Computed properties of Ni2In2Sb (P-3m1)

Ni2In2Sb was derived from Au2In2Sb (P-3m1; itself made from Au3In2 by substitution) by replacing Au by Ni.

Method
The geometry is from r2SCAN (our DFT code, 500 eV cutoff) under symmetry constraints. Values from the hybrid HSE06 (our DFT code) and PBEsol (our DFT code) follow a separate relaxation.

Computing times, on virtual CPUs of a shared Intel Xeon server
Method | k-points | One run
r2SCAN (our DFT code) | 9×9×5 | 1.8 min on 1 CPU
PBEsol (our DFT code) | 9×9×5 | 77 s on 1 CPU
r2SCAN+rVV10 (our DFT code) | 9×9×5 | 60 s on 1 CPU
HSE06 (our DFT code) | 7×7×4 | 1.7 min on 2 CPUs
RPA@r2SCAN (VASP) | n/a | not given
PBEsol+DMFT (w2dynamics) | 10×10×8 | not given
One run is the wall time to compute the 5-atom cell from scratch, at fixed geometry with those k-points, plus any analysis of its bands, orbitals and charges, which differs between methods. The RPA's time for a cell covers about twenty starts of its program, on the primitive cell and several k-meshes, which count as one run. DMFT's k-points and times are for primitive cells, which can have fewer atoms, and one run covers its bands and all the iterations of its loop.

The cell's proportions changed by 23% as it relaxed. The properties listed below are for a state with no moment on Ni. HSE06 tends to make a metal's bands too wide and its moments too large, so a GGA is often nearer to measurement. The density of states is a broadened average over interpolated bands, and can be 20% or more from the value at the Fermi level itself.

Properties
Property | r2SCAN | HSE06 | PBEsol
Formation energy (eV/atom) | −0.087 | −0.164 | −0.106
Volume per atom (Å³) | 18.03 | 17.92 | 17.76
Bulk modulus (GPa) | n/a | 101 | 104
Density of states at E_F (states/eV per atom) | 0.49 | n/a | 0.55
Shear modulus (GPa) | n/a | 30 | 27
Debye temperature from elasticity (K) | n/a | 240 | 226

It has no band gap in r2SCAN. It has none in HSE06 either. Dynamical mean-field theory (PBEsol+DMFT in w2dynamics; U = 8.5 eV and J = 0.93 eV on Ni d; a static U of 2 eV on Sb p) describes the paramagnet at 600 K. Such results depend on U and J, and some true Mott insulators stay metals. The paramagnet is a Fermi liquid. It has a mass enhancement of 1.2 and no large unscreened d moment.

Stability
At 0 K, r2SCAN finds no imaginary vibration at the zone centre. The RPA's numerical error is about 5 meV per atom in a crystal with a clear gap and 15 in one without, or at times three times that, so it doesn't resolve smaller differences. Its formation energies count from magnetic elements whose own energies can be 0.1 to 0.2 eV per atom off. In RPA@r2SCAN (VASP), at the r2SCAN geometry, this crystal's formation energy from the elements is −0.125 eV/atom.

Structure
data_Ni2In2Sb
_symmetry_space_group_name_H-M 'P-3m1'
_symmetry_Int_Tables_number 164
_cell_length_a 4.38
_cell_length_b 4.38
_cell_length_c 5.427
_cell_angle_alpha 90
_cell_angle_beta 90
_cell_angle_gamma 120
loop_
_atom_site_label
_atom_site_fract_x
_atom_site_fract_y
_atom_site_fract_z
In1 0.6667 0.3333 0.3582
Sb1 0 0 0
Ni1 0.3333 0.6667 0.148